Relaxed structures: Ti2V2GeSi

In Ti2V2GeSi, one V atom in 8 was replaced by Zr, Mo or W. All runs used one cell of 24 atoms, in which the atoms and the lattice relaxed.

Zr substituting for V in Ti2V2GeSi (P4mm), 1 in 8, relaxed in r2SCAN:
{"group": "Imm2", "cell": {"a": 7.13, "b": 7.205, "c": 14.109}, "sites": [["Ge", "4c", 0.2392, 0, 0.0636], ["Ge", "4c", 0.2483, 0, 0.5626], ["Si", "4d", 0, 0.2396, 0.296], ["Si", "4d", 0, 0.2495, 0.797], ["Ti", "4c", 0.2467, 0.5, 0.75], ["Ti", "4c", 0.2497, 0.5, 0.2502], ["Ti", "4d", 0, 0.2514, 0.6126], ["Ti", "4d", 0, 0.2537, 0.1125], ["V", "2a", 0, 0, 0.4275], ["V", "2a", 0, 0, 0.9253], ["V", "2b", 0, 0.5, 0.927], ["V", "8e", 0.24, 0.2605, 0.9273], ["Zr", "2b", 0, 0.5, 0.428]]}

Zr substituting for V in Ti2V2GeSi (P4mm), 1 in 8, relaxed in PBEsol:
{"group": "Imm2", "cell": {"a": 7.087, "b": 7.129, "c": 14.036}, "sites": [["Ge", "4c", 0.2392, 0.5, 0.0638], ["Ge", "4c", 0.248, 0.5, 0.5629], ["Si", "4d", 0, 0.2509, 0.7966], ["Si", "4d", 0, 0.2605, 0.2957], ["Ti", "4c", 0.2464, 0, 0.7497], ["Ti", "4c", 0.2493, 0, 0.25], ["Ti", "4d", 0, 0.2459, 0.1126], ["Ti", "4d", 0, 0.2482, 0.6125], ["V", "2a", 0, 0, 0.9272], ["V", "2b", 0, 0.5, 0.4278], ["V", "2b", 0, 0.5, 0.9257], ["V", "8e", 0.2404, 0.2398, 0.9273], ["Zr", "2a", 0, 0, 0.4282]]}

Mo substituting for V in Ti2V2GeSi (P4mm), 1 in 8, relaxed in r2SCAN:
{"group": "Imm2", "cell": {"a": 6.834, "b": 7.407, "c": 13.993}, "sites": [["Ge", "4d", 0, 0.246, 0.6874], ["Ge", "4d", 0, 0.2492, 0.1886], ["Mo", "2b", 0, 0.5, 0.8202], ["Si", "4c", 0.246, 0, 0.4527], ["Si", "4c", 0.2493, 0, 0.9521], ["Ti", "4c", 0.2478, 0.5, 0.1377], ["Ti", "4c", 0.2489, 0.5, 0.6381], ["Ti", "4d", 0, 0.2505, 0.9996], ["Ti", "4d", 0, 0.252, 0.4994], ["V", "2a", 0, 0, 0.3203], ["V", "2a", 0, 0, 0.8205], ["V", "2b", 0, 0.5, 0.3202], ["V", "8e", 0.2476, 0.2529, 0.3254]]}

Mo substituting for V in Ti2V2GeSi (P4mm), 1 in 8, relaxed in PBEsol:
{"group": "Imm2", "cell": {"a": 6.677, "b": 7.467, "c": 13.908}, "sites": [["Ge", "4d", 0, 0.2508, 0.1883], ["Ge", "4d", 0, 0.2538, 0.6871], ["Mo", "2a", 0, 0, 0.819], ["Si", "4c", 0.2452, 0.5, 0.4532], ["Si", "4c", 0.2488, 0.5, 0.9523], ["Ti", "4c", 0.2477, 0, 0.1382], ["Ti", "4c", 0.2489, 0, 0.6386], ["Ti", "4d", 0, 0.2476, 0.4991], ["Ti", "4d", 0, 0.249, 0.9993], ["V", "2a", 0, 0, 0.3188], ["V", "2b", 0, 0.5, 0.3188], ["V", "2b", 0, 0.5, 0.8189], ["V", "8e", 0.2479, 0.2474, 0.3265]]}

W substituting for V in Ti2V2GeSi (P4mm), 1 in 8, relaxed in r2SCAN:
{"group": "Imm2", "cell": {"a": 6.833, "b": 7.419, "c": 13.983}, "sites": [["Ge", "4d", 0, 0.2459, 0.6875], ["Ge", "4d", 0, 0.2494, 0.1884], ["Si", "4c", 0.2453, 0, 0.4526], ["Si", "4c", 0.249, 0, 0.9524], ["Ti", "4c", 0.2479, 0.5, 0.1377], ["Ti", "4c", 0.2488, 0.5, 0.6385], ["Ti", "4d", 0, 0.2514, 0.9992], ["Ti", "4d", 0, 0.2522, 0.4994], ["V", "2a", 0, 0, 0.3198], ["V", "2a", 0, 0, 0.8206], ["V", "2b", 0, 0.5, 0.3203], ["V", "8e", 0.2471, 0.2536, 0.3254], ["W", "2b", 0, 0.5, 0.8201]]}

W substituting for V in Ti2V2GeSi (P4mm), 1 in 8, relaxed in PBEsol:
{"group": "Imm2", "cell": {"a": 6.675, "b": 7.483, "c": 13.9}, "sites": [["Ge", "4d", 0, 0.2505, 0.188], ["Ge", "4d", 0, 0.2541, 0.6871], ["Si", "4c", 0.2441, 0.5, 0.4531], ["Si", "4c", 0.2483, 0.5, 0.9526], ["Ti", "4c", 0.2479, 0, 0.1383], ["Ti", "4c", 0.2488, 0, 0.639], ["Ti", "4d", 0, 0.2471, 0.4992], ["Ti", "4d", 0, 0.248, 0.999], ["V", "2a", 0, 0, 0.3188], ["V", "2b", 0, 0.5, 0.3182], ["V", "2b", 0, 0.5, 0.8189], ["V", "8e", 0.2473, 0.2465, 0.3266], ["W", "2a", 0, 0, 0.8188]]}
